Relaxed structures: Ga2AlBN4

One point defect at a time was put into Ga2AlBN4: N vacancy; Ga vacancy; N interstitial. The perfect cell has 32 atoms. Its lattice was held, and the atoms relaxed.

Ga2AlBN4 (P-42m), relaxed in HSE06:
{"group": "P-42m", "cell": {"a": 4.244, "c": 4.239}, "sites": [["Al", "1a", 0, 0, 0], ["B", "1d", 0.5, 0.5, 0], ["Ga", "2f", 0, 0.5, 0.5], ["N", "4n", 0.2735, 0.2735, 0.2162]]}

Ga2AlBN4 (P-42m), relaxed in r2SCAN+D4:
{"group": "P-42m", "cell": {"a": 4.239, "c": 4.235}, "sites": [["Al", "1a", 0, 0, 0], ["B", "1d", 0.5, 0.5, 0], ["Ga", "2f", 0, 0.5, 0.5], ["N", "4n", 0.2729, 0.2729, 0.2165]]}

A neutral N vacancy in Ga2AlBN4 (P-42m), 32-atom cell, spin-polarized, relaxed in HSE06:
31
Lattice="-4.2439 -4.2439 -4.2391 4.2439 4.2439 -4.2391 4.2439 -4.2439 4.2391" pbc="T T T"
N 1.213 -3.132 -5.178
N -3.04 -3.04 -5.152
N -1.159 -1.159 -5.165
N 3.088 -1.157 -5.157
N 1.133 1.133 -5.145
B 2.135 -2.127 -4.254
Al 0.012 -4.239 -4.232
B -2.107 -2.107 -4.24
Al -0.02 -0.02 -4.224
Al 4.249 0.012 -4.232
B 1.974 1.974 -4.096
N 3.096 -3.117 -3.354
N 1.199 -1.185 -3.371
N -1.146 -3.047 -3.291
N 3.064 1.145 -3.308
Ga -2.124 -4.237 -2.122
Ga 2.107 -4.233 -2.125
Ga 4.251 -2.124 -2.122
Ga -0.056 -1.959 -2.091
Ga 2.11 -0.027 -2.113
Ga 4.254 2.107 -2.125
N 1.112 -3.031 -0.939
N 3.087 -1.155 -0.918
Al 0.025 0.025 -0.091
B 2.117 -2.109 -0.014
N 1.197 -5.39 0.948
N 3.059 -3.045 0.868
N 5.389 -1.18 0.931
N 1.127 -1.147 0.885
Ga 2.285 -4.3 2.148
Ga 4.217 -2.134 2.126

A neutral N vacancy in Ga2AlBN4 (P-42m), 32-atom cell, spin-polarized, relaxed in PBEsol:
31
Lattice="-4.2519 -4.2519 -4.237 4.2519 4.2519 -4.237 4.2519 -4.2519 4.237" pbc="T T T"
N 1.216 -3.134 -5.173
N -1.162 -1.162 -5.159
N -3.037 -3.037 -5.144
N 3.089 -1.164 -5.15
N 1.143 1.143 -5.142
B 2.138 -2.135 -4.252
Al 0.01 -4.246 -4.23
B -2.108 -2.108 -4.234
Al -0.019 -0.019 -4.217
Al 4.258 0.01 -4.23
B 1.96 1.96 -4.08
N 3.099 -3.122 -3.356
N 1.204 -1.191 -3.373
N -1.149 -3.047 -3.289
N 3.066 1.16 -3.321
Ga -2.127 -4.247 -2.124
Ga 2.113 -4.242 -2.123
Ga 4.256 -2.127 -2.124
Ga -0.059 -1.958 -2.082
Ga 2.112 -0.026 -2.112
Ga 4.262 2.113 -2.123
N 1.118 -3.036 -0.936
N 3.088 -1.163 -0.913
Al 0.022 0.022 -0.102
B 2.117 -2.114 -0.015
N 1.204 -5.401 0.948
N 3.061 -3.048 0.864
N 1.13 -1.153 0.881
N 5.412 -1.186 0.916
Ga 4.226 -2.14 2.125
Ga 2.294 -4.311 2.155

A neutral N vacancy in Ga2AlBN4 (P-42m), 32-atom cell, spin-polarized, relaxed in r2SCAN:
31
Lattice="-4.2491 -4.2491 -4.247 4.2491 4.2491 -4.247 4.2491 -4.2491 4.247" pbc="T T T"
N 1.212 -3.139 -5.189
N -3.047 -3.047 -5.163
N -1.159 -1.159 -5.176
N 3.093 -1.157 -5.166
N 1.135 1.135 -5.156
B 2.135 -2.129 -4.26
Al 0.013 -4.245 -4.24
B -2.111 -2.111 -4.249
Al -0.018 -0.018 -4.236
Al 4.254 0.013 -4.24
B 1.982 1.982 -4.105
N 3.101 -3.123 -3.358
N 1.197 -1.183 -3.377
N -1.145 -3.053 -3.297
N 3.069 1.145 -3.313
Ga -2.126 -4.242 -2.126
Ga 2.109 -4.238 -2.128
Ga 4.256 -2.126 -2.126
Ga -0.061 -1.955 -2.093
Ga 2.114 -0.027 -2.117
Ga 4.26 2.109 -2.128
N 1.111 -3.037 -0.942
N 3.092 -1.156 -0.919
Al 0.021 0.021 -0.091
B 2.12 -2.114 -0.013
N 3.066 -3.052 0.87
N 5.394 -1.18 0.934
N 1.126 -1.148 0.889
N 1.196 -5.394 0.95
Ga 4.222 -2.135 2.13
Ga 2.294 -4.31 2.154

A neutral N vacancy in Ga2AlBN4 (P-42m), 32-atom cell, spin-polarized, relaxed in r2SCAN+D4:
31
Lattice="-4.2387 -4.2387 -4.2349 4.2387 4.2387 -4.2349 4.2387 -4.2387 4.2349" pbc="T T T"
N 1.21 -3.132 -5.175
N -1.155 -1.155 -5.162
N 3.086 -1.153 -5.152
N -3.041 -3.041 -5.149
N 1.133 1.133 -5.143
Al 0.013 -4.234 -4.228
B -2.106 -2.106 -4.237
B 2.13 -2.124 -4.247
Al -0.018 -0.018 -4.224
Al 4.244 0.013 -4.228
B 1.979 1.979 -4.096
N 1.193 -1.18 -3.366
N 3.094 -3.116 -3.348
N -1.141 -3.045 -3.286
N 3.063 1.143 -3.304
Ga -2.121 -4.232 -2.121
Ga 2.103 -4.227 -2.122
Ga 4.245 -2.121 -2.121
Ga -0.064 -1.949 -2.084
Ga 2.109 -0.027 -2.112
Ga 4.25 2.103 -2.122
N 1.107 -3.029 -0.94
N 3.086 -1.153 -0.917
Al 0.018 0.018 -0.093
B 2.115 -2.109 -0.013
N 1.193 -5.38 0.948
N 3.058 -3.046 0.868
N 5.381 -1.176 0.931
N 1.123 -1.145 0.886
Ga 4.212 -2.13 2.123
Ga 2.289 -4.302 2.151

A neutral Ga vacancy in Ga2AlBN4 (P-42m), 32-atom cell, spin-polarized, relaxed in HSE06:
{"group": "I222", "cell": {"a": 8.478, "b": 8.488, "c": 8.488}, "sites": [["Al", "8k", 0.249, 0.2557, 0.4967], ["B", "8k", 0.2458, 0.0028, 0.7464], ["Ga", "2a", 0, 0, 0], ["Ga", "2c", 0, 0, 0.5], ["Ga", "2d", 0, 0.5, 0], ["Ga", "8k", 0.0024, 0.2576, 0.2531], ["N", "8k", 0.1381, 0.1149, 0.8593], ["N", "8k", 0.1391, 0.1163, 0.3659], ["N", "8k", 0.1451, 0.3855, 0.1339], ["N", "8k", 0.1548, 0.3879, 0.6477]]}

A neutral Ga vacancy in Ga2AlBN4 (P-42m), 32-atom cell, spin-polarized, relaxed in PBEsol:
{"group": "I222", "cell": {"a": 8.474, "b": 8.504, "c": 8.504}, "sites": [["Al", "8k", 0.2484, 0.2565, 0.4974], ["B", "8k", 0.2462, 0.002, 0.7467], ["Ga", "2a", 0, 0, 0], ["Ga", "2c", 0, 0, 0.5], ["Ga", "2d", 0, 0.5, 0], ["Ga", "8k", 0.0015, 0.2583, 0.2535], ["N", "8k", 0.1386, 0.1141, 0.859], ["N", "8k", 0.1391, 0.1163, 0.3658], ["N", "8k", 0.1453, 0.386, 0.1343], ["N", "8k", 0.155, 0.3882, 0.6482]]}

A neutral Ga vacancy in Ga2AlBN4 (P-42m), 32-atom cell, spin-polarized, relaxed in r2SCAN:
{"group": "I222", "cell": {"a": 8.494, "b": 8.498, "c": 8.498}, "sites": [["Al", "8k", 0.2488, 0.2559, 0.4971], ["B", "8k", 0.2463, 0.0023, 0.7469], ["Ga", "2a", 0, 0, 0], ["Ga", "2c", 0, 0, 0.5], ["Ga", "2d", 0, 0.5, 0], ["Ga", "8k", 0.002, 0.2578, 0.2532], ["N", "8k", 0.1382, 0.115, 0.8597], ["N", "8k", 0.1387, 0.1169, 0.3664], ["N", "8k", 0.1448, 0.3854, 0.1338], ["N", "8k", 0.1549, 0.3875, 0.6478]]}

A neutral Ga vacancy in Ga2AlBN4 (P-42m), 32-atom cell, spin-polarized, relaxed in r2SCAN+D4:
{"group": "I222", "cell": {"a": 8.47, "b": 8.477, "c": 8.477}, "sites": [["Al", "8k", 0.2487, 0.256, 0.497], ["B", "8k", 0.2463, 0.0026, 0.7469], ["Ga", "2a", 0, 0, 0], ["Ga", "2c", 0, 0, 0.5], ["Ga", "2d", 0, 0.5, 0], ["Ga", "8k", 0.002, 0.258, 0.2534], ["N", "8k", 0.1381, 0.1151, 0.8596], ["N", "8k", 0.1387, 0.1169, 0.3663], ["N", "8k", 0.1448, 0.3852, 0.1337], ["N", "8k", 0.1544, 0.388, 0.6473]]}

A neutral N interstitial in Ga2AlBN4 (P-42m), 32-atom cell, spin-polarized, relaxed in HSE06:
33
Lattice="-4.2439 -4.2439 -4.2391 4.2439 4.2439 -4.2391 4.2439 -4.2439 4.2391" pbc="T T T"
Ga -0.048 -2.148 -6.3
Ga 2.027 -0.148 -6.156
N 1.162 -3.114 -5.127
N 3.051 -1.238 -5.038
Al 4.202 -4.241 -4.19
B 2.112 -2.18 -4.187
Al 4.206 -0.026 -4.181
B 2.103 2.077 -4.175
N -1.287 -3.021 -3.972
N 3.038 -3.104 -3.278
N 1.092 -1.195 -3.271
N 3.061 1.119 -3.268
N -0.809 -3.499 -2.794
Ga -0.082 -6.347 -2.136
Ga 2.039 -4.226 -2.136
Ga 4.214 -2.172 -2.086
Ga 2.084 -0.017 -2.061
Ga 6.351 -0.034 -2.086
Ga 0.084 -2.091 -1.917
N 1.018 -7.32 -0.968
N 3.012 -5.326 -0.968
N 5.36 -3.118 -0.86
N 3.049 -1.226 -0.888
N 7.298 -1.18 -0.86
N 1.174 -3.116 -0.799
B 1.957 -6.265 -0.132
Al 4.177 -4.266 0.049
Al 4.281 -0.102 -0.006
B 2.116 -2.176 0.052
N 1.124 -5.433 0.948
N 5.421 -1.241 0.918
N 3.04 -3.103 0.961
N 1.131 -1.156 0.968

A neutral N interstitial in Ga2AlBN4 (P-42m), 32-atom cell, spin-polarized, relaxed in PBEsol:
33
Lattice="-4.2519 -4.2519 -4.237 4.2519 4.2519 -4.237 4.2519 -4.2519 4.237" pbc="T T T"
Ga -0.047 -2.152 -6.295
Ga 2.025 -0.15 -6.151
N 1.169 -3.115 -5.122
N 3.055 -1.242 -5.032
Al 4.212 -4.249 -4.188
B 2.115 -2.184 -4.184
Al 4.214 -0.026 -4.179
B 2.109 2.079 -4.174
N -1.289 -3.027 -3.975
N 3.042 -3.107 -3.278
N 1.099 -1.203 -3.274
N 3.064 1.123 -3.268
N -0.814 -3.503 -2.788
Ga -0.084 -6.354 -2.138
Ga 2.038 -4.232 -2.138
Ga 4.222 -2.176 -2.085
Ga 2.088 -0.017 -2.058
Ga 6.364 -0.035 -2.085
Ga 0.085 -2.09 -1.914
N 1.021 -7.329 -0.967
N 3.013 -5.337 -0.967
N 5.373 -3.12 -0.854
N 3.051 -1.234 -0.885
N 7.308 -1.185 -0.854
N 1.178 -3.12 -0.795
B 1.963 -6.279 -0.132
Al 4.185 -4.277 0.049
Al 4.289 -0.102 -0.012
B 2.12 -2.179 0.053
N 1.13 -5.447 0.947
N 5.433 -1.246 0.913
N 3.043 -3.107 0.959
N 1.139 -1.163 0.963

A neutral N interstitial in Ga2AlBN4 (P-42m), 32-atom cell, spin-polarized, relaxed in r2SCAN:
33
Lattice="-4.2491 -4.2491 -4.247 4.2491 4.2491 -4.247 4.2491 -4.2491 4.247" pbc="T T T"
Ga -0.046 -2.149 -6.312
Ga 2.027 -0.147 -6.168
N 1.162 -3.12 -5.138
N 3.056 -1.238 -5.048
Al 4.208 -4.247 -4.198
B 2.118 -2.185 -4.198
Al 4.211 -0.026 -4.188
B 2.104 2.08 -4.18
N -1.289 -3.024 -3.983
N 3.044 -3.109 -3.284
N 1.09 -1.195 -3.276
N 3.067 1.118 -3.272
N -0.809 -3.505 -2.791
Ga -0.083 -6.354 -2.141
Ga 2.041 -4.231 -2.141
Ga 4.22 -2.175 -2.09
Ga 2.085 -0.019 -2.065
Ga 6.359 -0.036 -2.09
Ga 0.083 -2.092 -1.921
N 1.016 -7.332 -0.972
N 3.019 -5.329 -0.972
N 5.364 -3.124 -0.861
N 3.056 -1.227 -0.891
N 7.309 -1.179 -0.861
N 1.173 -3.12 -0.801
B 1.96 -6.274 -0.13
Al 4.183 -4.272 0.049
B 2.12 -2.183 0.049
Al 4.283 -0.098 -0.005
N 1.125 -5.438 0.95
N 5.426 -1.241 0.92
N 3.045 -3.108 0.963
N 1.13 -1.154 0.971

A neutral N interstitial in Ga2AlBN4 (P-42m), 32-atom cell, spin-polarized, relaxed in r2SCAN+D4:
33
Lattice="-4.2387 -4.2387 -4.2349 4.2387 4.2387 -4.2349 4.2387 -4.2387 4.2349" pbc="T T T"
Ga -0.046 -2.144 -6.294
Ga 2.021 -0.146 -6.152
N 1.159 -3.113 -5.125
N 3.048 -1.234 -5.034
Al 4.198 -4.237 -4.186
B 2.113 -2.179 -4.186
Al 4.2 -0.025 -4.177
B 2.099 2.075 -4.168
N -1.285 -3.018 -3.971
N 3.037 -3.102 -3.274
N 1.086 -1.191 -3.266
N 3.06 1.115 -3.262
N -0.804 -3.499 -2.781
Ga -0.083 -6.337 -2.134
Ga 2.034 -4.22 -2.134
Ga 4.21 -2.17 -2.084
Ga 2.08 -0.019 -2.059
Ga 6.344 -0.036 -2.084
Ga 0.081 -2.086 -1.917
N 1.013 -7.315 -0.969
N 3.012 -5.316 -0.969
N 5.35 -3.116 -0.859
N 3.048 -1.223 -0.89
N 7.291 -1.176 -0.859
N 1.17 -3.113 -0.799
B 1.956 -6.259 -0.128
Al 4.173 -4.262 0.049
B 2.115 -2.177 0.049
Al 4.273 -0.099 -0.006
N 1.122 -5.425 0.948
N 5.412 -1.238 0.918
N 3.038 -3.101 0.961
N 1.127 -1.151 0.968
